Relaxed structures: GeSi3O8

The amount of N in GeSi3O8 was varied, by putting it in place of one O atom (site 1 of 3) in cells of 36, 24 and 12 atoms. In each cell the atoms and the lattice relaxed.

N substituting for O (site 1 of 3) in GeSi3O8 (C2/m), 4.17% N, spin-polarized, relaxed in PBEsol (Quantum ESPRESSO):
36
Lattice="-4.2387 2.7428 -4.2504 4.2704 2.7392 -4.2844 0.0193 -5.4775 -4.2645" pbc="T T T"
Si 0.043 0.003 -10.667
O 0.888 -1.298 -9.826
O 0.88 1.305 -9.82
O -1.278 -0.002 -9.376
Si -2.097 -1.371 -8.528
Si 2.165 -1.372 -8.546
Si -2.081 1.372 -8.514
Si 2.158 1.371 -8.538
O 1.345 -2.737 -7.789
O -2.912 -0.002 -7.752
O 1.34 2.742 -7.779
O -2.904 -2.742 -7.672
O 1.349 -0.005 -7.686
O 3.439 -1.433 -7.255
O -0.839 -1.301 -7.261
O -0.818 1.314 -7.242
O -0.819 4.179 -7.241
Ge 0.032 -2.735 -6.399
Ge -4.226 0.004 -6.382
Si 0.009 0.011 -6.411
Ge 0.025 2.75 -6.395
O 0.868 -4.188 -5.554
O 0.864 1.323 -5.567
N 0.88 -1.304 -5.546
O -3.383 1.434 -5.546
O -1.305 -0.003 -5.11
O 2.955 2.74 -5.13
O -1.299 -2.737 -5.016
O 2.976 0.01 -5.034
O -1.294 2.736 -5.025
Si -2.112 1.374 -4.252
Si 2.141 1.373 -4.283
O 1.341 0.009 -3.419
O -0.832 -1.304 -2.973
O -0.831 1.307 -2.973
Si 0.012 0.001 -2.129

N substituting for O (site 1 of 3) in GeSi3O8 (C2/m), 6.25% N, spin-polarized, relaxed in PBEsol (Quantum ESPRESSO):
24
Lattice="0.0034 -5.4865 0.0027 4.2385 2.7385 4.2506 -4.2732 -2.7427 4.288" pbc="T T T"
O -0.849 -4.183 1.294
O -0.852 -1.309 1.295
Ge -0.007 -2.747 2.137
Si -0.009 -0.003 2.135
O 0.832 -4.186 2.983
O 0.84 -1.311 2.971
O -1.324 -5.491 3.43
O 2.921 -2.754 3.405
O -1.314 -2.74 3.517
O 2.921 -0.004 3.5
Si -2.149 -6.859 4.274
Si -2.129 -4.116 4.294
Si 2.112 -1.379 4.259
Si 2.109 1.365 4.26
O 1.294 -2.749 5.011
O -2.961 -5.49 5.056
O -2.954 -2.741 5.139
O 1.298 -0.013 5.114
O -0.889 -1.305 5.543
O -0.864 -4.172 5.567
Si -0.035 -5.479 6.398
Ge -0.016 -2.735 6.41
O 0.816 -4.181 7.244
N 0.832 -1.308 7.26

N substituting for O (site 1 of 3) in GeSi3O8 (C2/m), 12.5% N, spin-polarized, relaxed in PBEsol (Quantum ESPRESSO):
12
Lattice="0.017 0.0037 -4.2775 -4.2674 -2.7468 0.0193 -4.2756 2.7593 0.0146" pbc="T T T"
Si -6.372 -1.367 -4.238
O -2.933 0.001 -3.505
O -7.205 0.007 -3.388
O -5.103 -1.424 -2.964
O -5.13 1.453 -2.989
Ge -4.253 0.016 -2.118
Si -0.005 0.011 -2.146
O -3.426 -1.436 -1.274
N -3.404 1.448 -1.269
O -1.317 -0.007 -0.85
O -5.588 0.013 -0.737
Si -2.142 -1.377 0.002
